Relaxed structures: PbCd2ZnSe4

The Zn and Cd atoms of PbCd2ZnSe4 were arranged in different patterns on the sites that they share. All patterns used one cell of 16 atoms with 6 of these sites, and the atoms and the lattice relaxed.

PbCd2ZnSe4 (P1), Cm order with 46% unlike pairs, relaxed in HSE06 (VASP):
16
Lattice="-6.5904 -4.0731 2.1452 6.7531 -4.0764 -2.1505 -0.0011 0.0054 8.5879" pbc="T T T"
Se 0.721 -5.795 -0.006
Cd 3.357 -5.532 -0.005
Se 4.082 -2.807 -0.001
Pb 0.46 -2.712 0
Zn -0.008 -6.816 2.142
Se 0.833 -0.905 2.147
Se 0.721 -5.792 4.288
Cd 3.356 -5.53 4.289
Cd -3.087 -5.318 4.291
Se 4.081 -2.805 4.293
Se -2.395 -2.705 4.293
Pb 0.46 -2.709 4.294
Zn -0.009 -6.813 6.436
Se 0.833 -0.902 6.441
Cd -3.088 -5.315 8.585
Se -2.396 -2.703 8.587

PbCd2ZnSe4 (P1), Cm order with 46% unlike pairs, relaxed in PBEsol (VASP):
16
Lattice="-6.4807 -4.0468 2.1229 6.6393 -4.045 -2.1227 -0.0006 -0.0002 8.4896" pbc="T T T"
Se 0.665 -5.747 -0.001
Cd 3.29 -5.51 0
Se 3.981 -2.808 0
Pb 0.523 -2.7 0
Zn -0.037 -6.769 2.121
Se 0.814 -0.876 2.123
Se 0.665 -5.747 4.244
Cd 3.29 -5.51 4.245
Cd -3.016 -5.269 4.245
Se 3.981 -2.808 4.245
Se -2.33 -2.689 4.245
Pb 0.523 -2.7 4.245
Zn -0.037 -6.769 6.366
Se 0.814 -0.876 6.368
Cd -3.016 -5.269 8.49
Se -2.331 -2.689 8.49

PbCd2ZnSe4 (P1), Cm order with 46% unlike pairs, relaxed in r2SCAN (VASP):
16
Lattice="-6.5572 -4.0864 2.1303 6.7163 -4.0839 -2.1329 0.0005 0.0027 8.5278" pbc="T T T"
Se 0.683 -5.81 -0.003
Cd 3.321 -5.545 -0.002
Se 4.053 -2.832 0
Pb 0.484 -2.719 0
Zn -0.021 -6.845 2.129
Se 0.834 -0.887 2.132
Se 0.684 -5.809 4.261
Cd 3.321 -5.544 4.262
Cd -3.048 -5.324 4.262
Se 4.054 -2.831 4.264
Se -2.375 -2.714 4.263
Pb 0.484 -2.718 4.264
Zn -0.021 -6.844 6.393
Se 0.835 -0.885 6.396
Cd -3.048 -5.323 8.526
Se -2.374 -2.712 8.527

PbCd2ZnSe4 (P1), P1 order with 58% unlike pairs, relaxed in HSE06 (VASP):
16
Lattice="-7.3888 -3.8629 2.5919 7.4315 -3.5882 -2.5127 -0.5921 -0.0967 8.3736" pbc="T T T"
Se 4.633 -2.674 -0.105
Se 1.014 -5.005 0.009
Zn 3.473 -4.946 0.188
Se 1.06 -1.207 1.447
Cd -0.03 -6.342 2.138
Pb -0.593 -2.436 3.54
Se 4.528 -2.528 4.123
Se 0.51 -4.975 4.375
Cd -3.704 -5.108 4.524
Cd 3.169 -4.882 4.465
Se -3.3 -2.495 4.805
Se 0.689 -1.041 5.687
Zn -0.295 -6.325 6.362
Pb -0.814 -2.597 7.67
Cd -4.076 -5.124 8.762
Se -3.448 -2.585 9.177

PbCd2ZnSe4 (P1), P1 order with 58% unlike pairs, relaxed in PBEsol (VASP):
16
Lattice="-7.2426 -3.7834 2.5639 7.3336 -3.5935 -2.4639 -0.5861 -0.1168 8.2343" pbc="T T T"
Se 4.573 -2.671 -0.069
Se 1.034 -4.957 0.063
Zn 3.453 -4.899 0.254
Se 1.058 -1.194 1.303
Cd 0.018 -6.325 2.157
Pb -0.579 -2.471 3.335
Se 4.476 -2.522 4.089
Se 0.516 -4.937 4.364
Cd -3.617 -5.016 4.501
Cd 3.135 -4.833 4.467
Se -3.182 -2.431 4.79
Se 0.674 -1.043 5.507
Zn -0.248 -6.316 6.315
Pb -0.838 -2.664 7.389
Cd -4.001 -5.06 8.674
Se -3.342 -2.547 9.083

PbCd2ZnSe4 (P1), P1 order with 58% unlike pairs, relaxed in r2SCAN (VASP):
16
Lattice="-7.3587 -3.8539 2.5672 7.3933 -3.5721 -2.4999 -0.5812 -0.0841 8.3365" pbc="T T T"
Se 4.621 -2.684 -0.078
Se 1.006 -4.981 -0.005
Zn 3.442 -4.919 0.206
Se 1.073 -1.204 1.385
Cd -0.015 -6.33 2.126
Pb -0.612 -2.41 3.463
Se 4.537 -2.515 4.13
Se 0.485 -4.934 4.356
Cd -3.678 -5.09 4.515
Cd 3.137 -4.836 4.474
Se -3.302 -2.477 4.802
Se 0.703 -1.013 5.615
Zn -0.278 -6.305 6.329
Pb -0.829 -2.583 7.569
Cd -4.052 -5.109 8.738
Se -3.431 -2.572 9.161

PbCd2ZnSe4 (P1), Cm order with 54% unlike pairs, relaxed in HSE06 (VASP):
16
Lattice="-7.7149 -4.1823 2.1548 7.1238 -2.9214 -2.1556 -0.0044 0.0005 8.6079" pbc="T T T"
Cd 3.077 -4.554 -0.002
Se 0.393 -4.458 -0.001
Se 4.587 -2.201 -0.001
Cd -0.402 -5.801 2.15
Se 1.314 -1.125 2.151
Zn -3.918 -5.271 4.305
Cd 3.075 -4.554 4.302
Se 0.391 -4.458 4.303
Se -3.272 -2.932 4.307
Se 4.585 -2.201 4.303
Pb -0.469 -1.758 4.302
Cd -0.405 -5.801 6.454
Se 1.312 -1.125 6.455
Zn -3.92 -5.27 8.609
Se -3.274 -2.932 8.611
Pb -0.471 -1.758 8.606

PbCd2ZnSe4 (P1), Cm order with 54% unlike pairs, relaxed in PBEsol (VASP):
16
Lattice="-7.6384 -4.1763 2.1238 6.9893 -2.7993 -2.1244 0.0022 -0.0004 8.5058" pbc="T T T"
Cd 2.955 -4.449 -0.001
Se 0.314 -4.317 -0.001
Se 4.535 -2.168 0.002
Cd -0.4 -5.684 2.126
Se 1.303 -1.145 2.127
Se -3.225 -2.943 4.25
Zn -3.886 -5.253 4.254
Cd 2.956 -4.449 4.252
Se 0.315 -4.318 4.252
Se 4.536 -2.168 4.255
Pb -0.555 -1.603 4.253
Cd -0.399 -5.685 6.379
Se 1.304 -1.145 6.38
Zn -3.885 -5.253 8.507
Se -3.224 -2.943 8.503
Pb -0.554 -1.603 8.506

PbCd2ZnSe4 (P1), Cm order with 54% unlike pairs, relaxed in r2SCAN (VASP):
16
Lattice="-7.7173 -4.1941 2.1444 7.0917 -2.8662 -2.1448 -0.001 -0.0004 8.5769" pbc="T T T"
Cd 3.028 -4.498 0
Se 0.354 -4.42 0.001
Se 4.575 -2.172 -0.002
Cd -0.423 -5.771 2.145
Se 1.331 -1.14 2.145
Zn -3.92 -5.263 4.286
Cd 3.028 -4.498 4.288
Se 0.354 -4.42 4.289
Se -3.274 -2.94 4.289
Se 4.574 -2.172 4.287
Pb -0.499 -1.709 4.289
Cd -0.423 -5.771 6.433
Se 1.33 -1.141 6.433
Zn -3.921 -5.263 8.574
Se -3.274 -2.94 8.577
Pb -0.499 -1.709 8.578

PbCd2ZnSe4 (P1), P1 order with 54% unlike pairs, relaxed in HSE06 (VASP):
16
Lattice="-7.5601 -3.9324 2.6089 7.4272 -3.4033 -2.6176 -0.6647 -0.0077 8.3948" pbc="T T T"
Se 4.593 -2.534 -0.223
Se 0.938 -4.744 -0.006
Zn 3.414 -4.831 0.063
Se 1.047 -1.098 1.42
Cd -0.25 -6.142 1.993
Pb -0.649 -2.219 3.524
Se 0.359 -4.791 4.179
Se 4.328 -2.358 4.216
Cd 3.006 -4.754 4.376
Cd -3.883 -5.083 4.502
Se -3.373 -2.499 4.822
Se 0.823 -1.129 5.723
Cd -0.51 -6.184 6.323
Pb -0.974 -2.326 7.678
Zn -4.288 -5.081 8.794
Se -3.685 -2.713 9.195

PbCd2ZnSe4 (P1), P1 order with 54% unlike pairs, relaxed in PBEsol (VASP):
16
Lattice="-7.4797 -3.9273 2.5807 7.29 -3.3135 -2.6296 -0.6953 0.0341 8.2576" pbc="T T T"
Se 4.521 -2.532 -0.19
Se 0.859 -4.615 -0.039
Zn 3.286 -4.762 0.053
Se 1.054 -1.045 1.277
Cd -0.27 -6.045 1.938
Pb -0.734 -2.082 3.303
Se 0.226 -4.641 4.084
Se 4.248 -2.339 4.193
Cd 2.831 -4.659 4.305
Cd -3.849 -5.06 4.48
Se -3.345 -2.496 4.811
Se 0.817 -1.061 5.514
Cd -0.547 -6.085 6.213
Pb -1.079 -2.184 7.389
Zn -4.279 -5.036 8.694
Se -3.657 -2.698 9.107

PbCd2ZnSe4 (P1), P1 order with 54% unlike pairs, relaxed in r2SCAN (VASP):
16
Lattice="-7.5542 -3.9432 2.598 7.3882 -3.3648 -2.6308 -0.6788 0.0173 8.3552" pbc="T T T"
Se 4.57 -2.54 -0.214
Se 0.916 -4.698 -0.038
Zn 3.367 -4.81 0.055
Se 1.053 -1.079 1.365
Cd -0.273 -6.106 1.949
Pb -0.69 -2.153 3.449
Se 0.297 -4.732 4.129
Se 4.31 -2.336 4.223
Cd 2.935 -4.705 4.361
Cd -3.883 -5.082 4.494
Se -3.392 -2.496 4.826
Se 0.835 -1.1 5.651
Cd -0.534 -6.147 6.274
Pb -1.02 -2.264 7.576
Zn -4.303 -5.069 8.773
Se -3.696 -2.717 9.184
